Relaxed structures: VCuAl

The outermost plane of Cu on both faces of a (001) film of VCuAl was replaced by Mn, Ag or Au. The film has 6 atoms in its cell. They relaxed, at the in-plane lattice that an earlier step gave it.

A (001) film of VCuAl, about 8 Å thick, relaxed in PBEsol (our DFT code):
6
Lattice="3.0572 0 0 0 3.0572 0 0 0 20.003" pbc="T T F"
Cu 0 1.529 6.614
Al 1.529 0 7.816
V 0 1.529 9.447
V 1.529 0 10.556
Al 0 1.529 12.187
Cu 1.529 0 13.389

A (001) film of VCuAl, about 8 Å thick, relaxed in r2SCAN (VASP):
6
Lattice="3.0572 0 0 0 3.0572 0 0 0 20.003" pbc="T T F"
Cu 0 1.529 6.576
Al 1.529 0 7.796
V 0 1.529 9.437
V 1.529 0 10.566
Al 0 1.529 12.207
Cu 1.529 0 13.427

A (001) film of VCuAl, about 8 Å thick, with Mn for the outermost Cu, spin-polarized, relaxed in PBEsol (our DFT code):
6
Lattice="3.0572 0 0 0 3.0572 0 0 0 19.7758" pbc="T T F"
Mn 0 1.529 6.249
Al 1.529 0 7.727
V 0 1.529 9.315
V 1.529 0 10.461
Al 0 1.529 12.049
Mn 1.529 0 13.526

A (001) film of VCuAl, about 8 Å thick, with Mn for the outermost Cu, spin-polarized, relaxed in r2SCAN (VASP):
6
Lattice="3.0572 0 0 0 3.0572 0 0 0 19.7758" pbc="T T F"
Mn 0 1.529 6.149
Al 1.529 0 7.725
V 0 1.529 9.304
V 1.529 0 10.471
Al 0 1.529 12.051
Mn 1.529 0 13.626

A (001) film of VCuAl, about 8 Å thick, with Ag for the outermost Cu, relaxed in PBEsol (our DFT code):
6
Lattice="3.0572 0 0 0 3.0572 0 0 0 19.7758" pbc="T T F"
Ag 0 1.529 6.157
Al 1.529 0 7.713
V 0 1.529 9.335
V 1.529 0 10.441
Al 0 1.529 12.063
Ag 1.529 0 13.619

A (001) film of VCuAl, about 8 Å thick, with Ag for the outermost Cu, relaxed in r2SCAN (VASP):
6
Lattice="3.0572 0 0 0 3.0572 0 0 0 19.7758" pbc="T T F"
Ag 0 1.529 6.106
Al 1.529 0 7.696
V 0 1.529 9.323
V 1.529 0 10.452
Al 0 1.529 12.079
Ag 1.529 0 13.67

A (001) film of VCuAl, about 8 Å thick, with Au for the outermost Cu, relaxed in PBEsol (our DFT code):
6
Lattice="3.0572 0 0 0 3.0572 0 0 0 19.7758" pbc="T T F"
Au 0 1.529 6.277
Al 1.529 0 7.712
V 0 1.529 9.342
V 1.529 0 10.433
Al 0 1.529 12.064
Au 1.529 0 13.499

A (001) film of VCuAl, about 8 Å thick, with Au for the outermost Cu, relaxed in r2SCAN (VASP):
6
Lattice="3.0572 0 0 0 3.0572 0 0 0 19.7758" pbc="T T F"
Au 0 1.529 6.248
Al 1.529 0 7.696
V 0 1.529 9.333
V 1.529 0 10.443
Al 0 1.529 12.08
Au 1.529 0 13.528
